Computed properties of MnNbC2 (Amm2)

This crystal was built from MnVC2 (Amm2; itself made from CrB by substitution) by replacing V by Nb.

PBEsol: plane-wave DFT (GPAW), gave the structure
PET-OMat-S: machine-learned potential, relaxed for itself
r2SCAN: meta-GGA DFT (VASP), at the PBEsol geometry

Computing times, on virtual CPUs of a shared server
Method | k-points | One run
PBEsol (GPAW) | 15×13×13 | 2.2 min on 8 CPUs
r2SCAN (VASP) | 15×13×13 | not given
PET-OMat-S | n/a | under 1 s on 1 CPU
One run is the wall time to compute the 4-atom cell from scratch, at fixed geometry with those k-points, plus any analysis of its bands, orbitals and charges, which differs between methods.

A machine-learned potential finds that this structure, once disturbed, distorts and gains at least 326 meV per atom. The density of states is a broadened average over interpolated bands, and can be 20% or more from the value at the Fermi level itself. The formation energy's elemental references include diamond-cubic C and antiferromagnetic fcc Mn. The Fermi velocity is from interpolated bands, which at times puts it 10 to 20% too low. Bulk MnNbC2 was computed with parallel spins. At its relaxed geometry under PBEsol, the lower of two antiparallel starts ends within 15 meV per magnetic atom, so the true order is left open.

{"space_group": "Amm2 (No. 38)", "abc_angstrom": [2.647, 3.714, 7.454], "angles": [90, 90, 90], "sites": [["C", "2b", 0.5, 0, 0.4398], ["C", "2a", 0, 0, 0.554], ["Nb", "2a", 0, 0, 0.8475], ["Mn", "2b", 0.5, 0, 0.1587]]}

Formation energy (eV/atom): PBEsol gives 0.360, PET-OMat-S gives 0.453
Spin moment per atom (μB): PBEsol gives 0.22, r2SCAN gives 0.64
Volume per atom (Å³): PBEsol gives 9.16, PET-OMat-S gives 9.60
Density of states at E_F (states/eV per atom): PBEsol gives 0.53, r2SCAN gives 0.58
Mean Fermi velocity (10⁵ m/s): PBEsol gives 3.6, r2SCAN gives 3.8

It has no band gap in PBEsol, and the states at the Fermi level are mainly Mn d and Nb d.

At 0 K, PET-OMat-S finds it unstable against strain. In PBEsol it is unstable against its elements.